Relaxed structures: Pd4PtAg4

A uniaxial stress strained Pd4PtAg4 along [001]. Positive strain is tensile. Indices refer to the conventional cell of the ordered crystal (I4/mmm). The atoms and the rest of the lattice relaxed, so that the only stress is the imposed one.

Pd4PtAg4 (I4/mmm), relaxed in TM (VASP):
{"group": "I4/mmm", "cell": {"a": 8.477, "c": 3.896}, "sites": [["Ag", "8i", 0, 0.3309, 0], ["Pd", "8h", 0.1652, 0.1652, 0.5], ["Pt", "2a", 0, 0, 0]]}

Pd4PtAg4 (I4/mmm), relaxed in r2SCAN+rVV10 (our DFT code):
{"group": "I4/mmm", "cell": {"a": 8.493, "c": 3.895}, "sites": [["Ag", "8i", 0, 0.3308, 0], ["Pd", "8h", 0.1653, 0.1653, 0.5], ["Pt", "2a", 0, 0, 0]]}

Pd4PtAg4 (I4/mmm), relaxed in HSE06 (our DFT code):
{"group": "I4/mmm", "cell": {"a": 8.598, "c": 3.897}, "sites": [["Ag", "8i", 0, 0.3298, 0], ["Pd", "8h", 0.1649, 0.1649, 0.5], ["Pt", "2a", 0, 0, 0]]}

Pd4PtAg4 (I4/mmm), relaxed in HISS (our DFT code):
{"group": "I4/mmm", "cell": {"a": 8.611, "c": 3.885}, "sites": [["Ag", "8i", 0, 0.3297, 0], ["Pd", "8h", 0.165, 0.165, 0.5], ["Pt", "2a", 0, 0, 0]]}

Pd4PtAg4 (I4/mmm), relaxed in AM05 (SIESTA):
{"group": "I4/mmm", "cell": {"a": 8.451, "c": 3.883}, "sites": [["Ag", "8i", 0, 0.3306, 0], ["Pd", "8h", 0.1648, 0.1648, 0.5], ["Pt", "2a", 0, 0, 0]]}

Pd4PtAg4 (I4/mmm), -2% uniaxial strain along [001], relaxed in r2SCAN (our DFT code):
{"group": "I4/mmm", "cell": {"a": 8.621, "c": 3.835}, "sites": [["Ag", "8i", 0, 0.3304, 0], ["Pd", "8h", 0.1651, 0.1651, 0.5], ["Pt", "2a", 0, 0, 0]]}

Pd4PtAg4 (I4/mmm), -2% uniaxial strain along [001], relaxed in PBEsol (our DFT code):
{"group": "I4/mmm", "cell": {"a": 8.527, "c": 3.807}, "sites": [["Ag", "8i", 0, 0.3308, 0], ["Pd", "8h", 0.1651, 0.1651, 0.5], ["Pt", "2a", 0, 0, 0]]}

Pd4PtAg4 (I4/mmm), -2% uniaxial strain along [001], relaxed in HSE06 (our DFT code):
{"group": "I4/mmm", "cell": {"a": 8.675, "c": 3.821}, "sites": [["Ag", "8i", 0, 0.3297, 0], ["Pd", "8h", 0.165, 0.165, 0.5], ["Pt", "2a", 0, 0, 0]]}

Pd4PtAg4 (I4/mmm), -1% uniaxial strain along [001], relaxed in r2SCAN (our DFT code):
{"group": "I4/mmm", "cell": {"a": 8.582, "c": 3.874}, "sites": [["Ag", "8i", 0, 0.3305, 0], ["Pd", "8h", 0.1651, 0.1651, 0.5], ["Pt", "2a", 0, 0, 0]]}

Pd4PtAg4 (I4/mmm), -1% uniaxial strain along [001], relaxed in PBEsol (our DFT code):
{"group": "I4/mmm", "cell": {"a": 8.488, "c": 3.846}, "sites": [["Ag", "8i", 0, 0.3308, 0], ["Pd", "8h", 0.1651, 0.1651, 0.5], ["Pt", "2a", 0, 0, 0]]}

Pd4PtAg4 (I4/mmm), -1% uniaxial strain along [001], relaxed in HSE06 (our DFT code):
{"group": "I4/mmm", "cell": {"a": 8.635, "c": 3.86}, "sites": [["Ag", "8i", 0, 0.3297, 0], ["Pd", "8h", 0.165, 0.165, 0.5], ["Pt", "2a", 0, 0, 0]]}

Pd4PtAg4 (I4/mmm), +1% uniaxial strain along [001], relaxed in r2SCAN (our DFT code):
{"group": "I4/mmm", "cell": {"a": 8.507, "c": 3.953}, "sites": [["Ag", "8i", 0, 0.3305, 0], ["Pd", "8h", 0.1651, 0.1651, 0.5], ["Pt", "2a", 0, 0, 0]]}

Pd4PtAg4 (I4/mmm), +1% uniaxial strain along [001], relaxed in PBEsol (our DFT code):
{"group": "I4/mmm", "cell": {"a": 8.415, "c": 3.924}, "sites": [["Ag", "8i", 0, 0.3308, 0], ["Pd", "8h", 0.1651, 0.1651, 0.5], ["Pt", "2a", 0, 0, 0]]}

Pd4PtAg4 (I4/mmm), +1% uniaxial strain along [001], relaxed in HSE06 (our DFT code):
{"group": "I4/mmm", "cell": {"a": 8.56, "c": 3.938}, "sites": [["Ag", "8i", 0, 0.3298, 0], ["Pd", "8h", 0.1649, 0.1649, 0.5], ["Pt", "2a", 0, 0, 0]]}

Pd4PtAg4 (I4/mmm), +2% uniaxial strain along [001], relaxed in r2SCAN (our DFT code):
{"group": "I4/mmm", "cell": {"a": 8.472, "c": 3.992}, "sites": [["Ag", "8i", 0, 0.3305, 0], ["Pd", "8h", 0.1651, 0.1651, 0.5], ["Pt", "2a", 0, 0, 0]]}

Pd4PtAg4 (I4/mmm), +2% uniaxial strain along [001], relaxed in PBEsol (our DFT code):
{"group": "I4/mmm", "cell": {"a": 8.382, "c": 3.962}, "sites": [["Ag", "8i", 0, 0.3308, 0], ["Pd", "8h", 0.1651, 0.1651, 0.5], ["Pt", "2a", 0, 0, 0]]}

Pd4PtAg4 (I4/mmm), +2% uniaxial strain along [001], relaxed in TM (VASP):
{"group": "I4/mmm", "cell": {"a": 8.408, "c": 3.974}, "sites": [["Ag", "8i", 0, 0.331, 0], ["Pd", "8h", 0.1652, 0.1652, 0.5], ["Pt", "2a", 0, 0, 0]]}

Pd4PtAg4 (I4/mmm), +2% uniaxial strain along [001], relaxed in r2SCAN+rVV10 (our DFT code):
{"group": "I4/mmm", "cell": {"a": 8.423, "c": 3.973}, "sites": [["Ag", "8i", 0, 0.3309, 0], ["Pd", "8h", 0.1653, 0.1653, 0.5], ["Pt", "2a", 0, 0, 0]]}

Pd4PtAg4 (I4/mmm), +2% uniaxial strain along [001], relaxed in HSE06 (our DFT code):
{"group": "I4/mmm", "cell": {"a": 8.524, "c": 3.977}, "sites": [["Ag", "8i", 0, 0.3298, 0], ["Pd", "8h", 0.1649, 0.1649, 0.5], ["Pt", "2a", 0, 0, 0]]}

Pd4PtAg4 (I4/mmm), +2% uniaxial strain along [001], relaxed in HISS (our DFT code):
{"group": "I4/mmm", "cell": {"a": 8.537, "c": 3.963}, "sites": [["Ag", "8i", 0, 0.3297, 0], ["Pd", "8h", 0.165, 0.165, 0.5], ["Pt", "2a", 0, 0, 0]]}

Pd4PtAg4 (I4/mmm), +2% uniaxial strain along [001], relaxed in AM05 (SIESTA):
{"group": "I4/mmm", "cell": {"a": 8.382, "c": 3.961}, "sites": [["Ag", "8i", 0, 0.3307, 0], ["Pd", "8h", 0.1647, 0.1647, 0.5], ["Pt", "2a", 0, 0, 0]]}

Pd4PtAg4 (I4/mmm), +2% uniaxial strain along [001], other dimensions held, relaxed in r2SCAN (our DFT code):
{"group": "I4/mmm", "cell": {"a": 8.543, "c": 3.992}, "sites": [["Ag", "8i", 0, 0.3302, 0], ["Pd", "8h", 0.1649, 0.1649, 0.5], ["Pt", "2a", 0, 0, 0]]}

Pd4PtAg4 (I4/mmm), +2% uniaxial strain along [001], other dimensions held, relaxed in PBEsol (our DFT code):
{"group": "I4/mmm", "cell": {"a": 8.451, "c": 3.962}, "sites": [["Ag", "8i", 0, 0.3305, 0], ["Pd", "8h", 0.1649, 0.1649, 0.5], ["Pt", "2a", 0, 0, 0]]}

Pd4PtAg4 (I4/mmm), +2% uniaxial strain along [001], other dimensions held, relaxed in HSE06 (our DFT code):
{"group": "I4/mmm", "cell": {"a": 8.597, "c": 3.977}, "sites": [["Ag", "8i", 0, 0.3294, 0], ["Pd", "8h", 0.1647, 0.1647, 0.5], ["Pt", "2a", 0, 0, 0]]}
